Crystal record: Sc4Ag2ZnAl (R-3m)

The starting structure is a calculated one from the Alexandria database (agm004798926).

The geometry is from r2SCAN (our DFT code, 500 eV cutoff) under symmetry constraints. Values from the hybrid HSE06 (our DFT code) and PBEsol (our DFT code) follow a separate relaxation.

Computing times, on virtual CPUs of a shared AMD EPYC server
Method | k-points | One run
r2SCAN (our DFT code) | 9×9×9 | 65 s on 1 CPU
PBEsol (our DFT code) | 9×9×9 | 48 s on 1 CPU
MS-PBEl (VASP) | 9×9×9 | not given
r2SCAN+SOC (our DFT code) | 9×9×9 | 84 s on 2 CPUs
HSE03 (our DFT code) | 7×7×7 | 38 s on 8 CPUs
HSE06 (our DFT code) | 7×7×7 | 38 s on 8 CPUs
RPA@r2SCAN (VASP) | n/a | not given
One run is the wall time to compute the 8-atom cell from scratch, at fixed geometry with those k-points, plus any analysis of its bands, orbitals and charges, which differs between methods. The RPA's time for a cell covers about twenty starts of its program, on the primitive cell and several k-meshes, which count as one run.

HSE06 tends to make a metal's bands too wide and its moments too large, so a GGA is often nearer to measurement. The density of states is a broadened average over interpolated bands, and can be 20% or more from the value at the Fermi level itself.

The crystal is trigonal (R-3m). Its primitive cell in fractional coordinates:
a, b, c = 4.806, 4.806, 8.31 Å; α, β, γ = 90°, 106.81°, 120°
Al 0 0.5 0.5
Sc 0.2447 0.1223 0.367
Sc 0.7553 0.8777 0.633
Sc 0.7452 0.3726 0.1179
Sc 0.2547 0.6274 0.8821
Zn 0 0 0
Ag 0.4931 0.2465 0.7396
Ag 0.5069 0.7535 0.2604

Formation energy (eV/atom): r2SCAN gives −0.366, HSE06 gives −0.371, PBEsol gives −0.353
Volume per atom (Å³): r2SCAN gives 19.59, HSE06 gives 19.86, PBEsol gives 19.07
Bulk modulus (GPa): r2SCAN gives 85, HSE06 gives 82, PBEsol gives 87
Density of states at E_F (states/eV per atom): r2SCAN gives 0.73, HSE06 gives 0.53, PBEsol gives 0.94
Shear modulus (GPa): r2SCAN gives 36, HSE06 gives 36, PBEsol gives 35
Debye temperature from elasticity (K): r2SCAN gives 326, HSE06 gives 327, PBEsol gives 319

It has no band gap in r2SCAN, and the states at the Fermi level are mainly Sc d. It has none in HSE03 or HSE06 either.

At 0 K, PBEsol finds no imaginary vibration at the zone centre. The RPA's numerical error is about 5 meV per atom in a crystal with a clear gap and 15 in one without, or at times three times that, so it doesn't resolve smaller differences. In RPA@r2SCAN (VASP), at the r2SCAN geometry, this crystal's formation energy from the elements is −0.326 eV/atom.